Relaxed structures: YGe2TaO8

One point defect at a time was put into YGe2TaO8: Ge vacancy (site 1 of 2); Ge vacancy (site 2 of 2). The perfect cell has 36 atoms. Its lattice was held, and the atoms relaxed.

A neutral Ge vacancy (site 1 of 2) in YGe2TaO8 (I-4m2), 36-atom cell, spin-polarized, relaxed in r2SCAN (VASP):
{"group": "I-4", "cell": {"a": 6.773, "c": 18.678}, "sites": [["Ge", "2b", 0, 0, 0.5], ["Ge", "4e", 0, 0, 0.1695], ["Ge", "4f", 0, 0.5, 0.5806], ["O", "8g", 0.0093, 0.7003, 0.9792], ["O", "8g", 0.0103, 0.697, 0.642], ["O", "8g", 0.0152, 0.8212, 0.4327], ["O", "8g", 0.0179, 0.8249, 0.1009], ["O", "8g", 0.0253, 0.718, 0.308], ["O", "8g", 0.0471, 0.8266, 0.7627], ["Ta", "2a", 0, 0, 0], ["Ta", "4e", 0, 0, 0.3364], ["Y", "2d", 0, 0.5, 0.75], ["Y", "4f", 0, 0.5, 0.0912]]}

A neutral Ge vacancy (site 1 of 2) in YGe2TaO8 (I-4m2), 36-atom cell, spin-polarized, relaxed in PBEsol (VASP):
{"group": "I-4", "cell": {"a": 6.762, "c": 18.64}, "sites": [["Ge", "2b", 0, 0, 0.5], ["Ge", "4e", 0, 0, 0.169], ["Ge", "4f", 0, 0.5, 0.58], ["O", "8g", 0.0093, 0.6958, 0.6425], ["O", "8g", 0.0094, 0.7002, 0.9803], ["O", "8g", 0.0146, 0.8199, 0.4327], ["O", "8g", 0.0157, 0.7222, 0.3077], ["O", "8g", 0.0196, 0.825, 0.1002], ["O", "8g", 0.0475, 0.8258, 0.7628], ["Ta", "2a", 0, 0, 0], ["Ta", "4e", 0, 0, 0.3372], ["Y", "2d", 0, 0.5, 0.75], ["Y", "4f", 0, 0.5, 0.094]]}

A neutral Ge vacancy (site 2 of 2) in YGe2TaO8 (I-4m2), 36-atom cell, relaxed in r2SCAN (VASP):
{"group": "C2", "cell": {"a": 9.578, "b": 9.578, "c": 10.495, "beta": 117.15}, "sites": [["Ge", "2a", 0, 0.1599, 0], ["Ge", "4c", 0.1618, 0.9143, 0.8289], ["Ge", "4c", 0.1621, 0.6627, 0.3286], ["O", "4c", 0.0047, 0.564, 0.2056], ["O", "4c", 0.0062, 0.0028, 0.6913], ["O", "4c", 0.015, 0.3529, 0.6454], ["O", "4c", 0.042, 0.2608, 0.8811], ["O", "4c", 0.1203, 0.4597, 0.6409], ["O", "4c", 0.1296, 0.7638, 0.4541], ["O", "4c", 0.1374, 0.8287, 0.9632], ["O", "4c", 0.159, 0.0673, 0.1344], ["O", "4c", 0.174, 0.0672, 0.5467], ["O", "4c", 0.1855, 0.8254, 0.6941], ["O", "4c", 0.186, 0.5052, 0.0353], ["O", "4c", 0.1993, 0.7588, 0.205], ["Ta", "2b", 0, 0.9142, 0.5], ["Ta", "4c", 0.1763, 0.4133, 0.8437], ["Y", "2a", 0, 0.6606, 0], ["Y", "4c", 0.1503, 0.1838, 0.3397]]}

A neutral Ge vacancy (site 2 of 2) in YGe2TaO8 (I-4m2), 36-atom cell, relaxed in PBEsol (VASP):
{"group": "C2", "cell": {"a": 9.563, "b": 9.563, "c": 10.475, "beta": 117.16}, "sites": [["Ge", "2a", 0, 0.1582, 0], ["Ge", "4c", 0.1612, 0.9146, 0.8287], ["Ge", "4c", 0.162, 0.6627, 0.3286], ["O", "4c", 0.0046, 0.5633, 0.2045], ["O", "4c", 0.0053, 0.0032, 0.6901], ["O", "4c", 0.0143, 0.3519, 0.6455], ["O", "4c", 0.0429, 0.2603, 0.8815], ["O", "4c", 0.1186, 0.4579, 0.6406], ["O", "4c", 0.1306, 0.764, 0.4554], ["O", "4c", 0.1365, 0.8293, 0.9638], ["O", "4c", 0.1598, 0.067, 0.1372], ["O", "4c", 0.1732, 0.0679, 0.5452], ["O", "4c", 0.1851, 0.8255, 0.6932], ["O", "4c", 0.1865, 0.506, 0.0342], ["O", "4c", 0.1989, 0.7582, 0.2036], ["Ta", "2b", 0, 0.9145, 0.5], ["Ta", "4c", 0.1769, 0.4129, 0.8445], ["Y", "2a", 0, 0.6601, 0], ["Y", "4c", 0.1475, 0.1868, 0.3396]]}
